Relaxed structures: PbSiC2

One point defect at a time was put into PbSiC2: C vacancy (site 4 of 6); Si-on-C antisite (site 6 of 6); Li interstitial. The perfect cell has 36 atoms. Its lattice was held, and the atoms relaxed.

A neutral C vacancy (site 4 of 6) in PbSiC2 (P3m1), 36-atom cell, relaxed in PBEsol (VASP):
{"group": "P31m", "cell": {"a": 5.875, "c": 16.908}, "sites": [["C", "1a", 0, 0, 0.9856], ["C", "2b", "1/3", "2/3", 0.5097], ["C", "2b", "1/3", "2/3", 0.9857], ["C", "3c", 0, 0.3342, 0.796], ["C", "3c", 0, 0.3352, 0.3709], ["C", "3c", 0, 0.6658, 0.1754], ["C", "3c", 0, 0.6709, 0.6516], ["Pb", "1a", 0, 0, 0.853], ["Pb", "2b", "1/3", "2/3", 0.8533], ["Pb", "3c", 0, 0.3317, 0.2333], ["Pb", "3c", 0, 0.6668, 0.043], ["Si", "1a", 0, 0, 0.417], ["Si", "2b", "1/3", "2/3", 0.3986], ["Si", "3c", 0, 0.331, 0.6867], ["Si", "3c", 0, 0.64, 0.5397]]}

A neutral Si-on-C antisite (site 6 of 6) in PbSiC2 (P3m1), 36-atom cell, relaxed in PBEsol (VASP):
{"group": "P31m", "cell": {"a": 5.875, "c": 16.908}, "sites": [["C", "1a", 0, 0, 0.6558], ["C", "2b", "1/3", "2/3", 0.1762], ["C", "2b", "1/3", "2/3", 0.6566], ["C", "3c", 0, 0.3324, 0.5126], ["C", "3c", 0, 0.352, 0.9813], ["C", "3c", 0, 0.6638, 0.3717], ["C", "3c", 0, 0.6712, 0.7971], ["Pb", "1a", 0, 0, 0.0153], ["Pb", "2b", "1/3", "2/3", 0.0443], ["Pb", "3c", 0, 0.3398, 0.8506], ["Pb", "3c", 0, 0.6493, 0.2375], ["Si", "1a", 0, 0, 0.1613], ["Si", "1a", 0, 0, 0.5456], ["Si", "2b", "1/3", "2/3", 0.5458], ["Si", "3c", 0, 0.3336, 0.4022], ["Si", "3c", 0, 0.6684, 0.689]]}

A neutral Li interstitial in PbSiC2 (P3m1), 36-atom cell, spin-polarized, relaxed in PBEsol (VASP):
{"group": "P31m", "cell": {"a": 5.875, "c": 16.908}, "sites": [["C", "1a", 0, 0, 0.5123], ["C", "1a", 0, 0, 0.992], ["C", "2b", "1/3", "2/3", 0.5127], ["C", "2b", "1/3", "2/3", 0.981], ["C", "3c", 0, 0.3285, 0.7986], ["C", "3c", 0, 0.3344, 0.3709], ["C", "3c", 0, 0.6662, 0.657], ["C", "3c", 0, 0.6731, 0.1744], ["Li", "1a", 0, 0, 0.1346], ["Pb", "1a", 0, 0, 0.8578], ["Pb", "2b", "1/3", "2/3", 0.8503], ["Pb", "3c", 0, 0.3446, 0.2351], ["Pb", "3c", 0, 0.6524, 0.0389], ["Si", "1a", 0, 0, 0.4014], ["Si", "2b", "1/3", "2/3", 0.4022], ["Si", "3c", 0, 0.3309, 0.69], ["Si", "3c", 0, 0.6663, 0.546]]}
